Computed properties of Sn4Hg4Te3Se5 (Cmm2)

Sn4Hg4Te3Se5 was built from SnZnSe2 (Pmn21; itself made from InS by substitution) by replacing 37.5% of the Se by Te in an ordered pattern, then rearranging the Te and Se atoms into a pattern of space group Cmm2, then replacing Zn by Hg.

VASP relaxed the cell in r2SCAN+rVV10, with PBE PAW potentials (Se, Sn_d, Te, Hg), a 450 eV cutoff, Gaussian smearing of 0.1 eV. A copy was also relaxed with rev-vdW-DF2 (VASP).

Computing times, on virtual CPUs of a shared AMD EPYC server
Method | k-points | One run
r2SCAN+rVV10 (VASP) | 5×5×3 | 8.7 min on 16 CPUs
rev-vdW-DF2 (VASP) | 5×5×3 | 2.7 min on 12 CPUs
TASK (VASP) | 5×5×3 | 12 min on 12 CPUs
One run is the wall time to compute the 16-atom cell from scratch, at fixed geometry with those k-points, plus any analysis of its bands, orbitals and charges, which differs between methods.

A machine-learned potential finds that this structure, once disturbed, distorts and gains at least 77 meV per atom. The density of states is a broadened average over interpolated bands, and can be 20% or more from the value at the Fermi level itself.

The crystal is orthorhombic (Cmm2). Its primitive cell in extended XYZ format, in Å:
16
Lattice="-4.418 0 -4.5544 4.418 0 -4.5544 0 -12.1449 0" pbc="T T T"
Hg -0.021 -6.153 -8.526
Hg -0.021 -6.153 -3.999
Hg 2.201 -5.884 -6.262
Hg -2.243 -5.884 -6.262
Te -0.021 -10.826 -8.615
Te -0.021 -10.826 -3.91
Te -0.021 -7.882 -6.262
Se -0.021 -7.651 -1.708
Se 2.014 -1.432 -6.262
Se -2.056 -1.432 -6.262
Se -2.23 -4.362 -3.985
Se 2.188 -4.362 -3.985
Sn -0.021 -1.61 -4.291
Sn -0.021 -1.61 -8.234
Sn 2.218 -10.877 -6.262
Sn -2.259 -10.877 -6.262

Method | Formation energy (eV/atom) | Volume per atom (Å³) | Density of states within 0.4 eV of E_F (states/eV per atom)
r2SCAN+rVV10 | −0.153 | 30.55 | 0.16
rev-vdW-DF2 | −0.136 | 30.21 | 0.20

It has no band gap in r2SCAN+rVV10.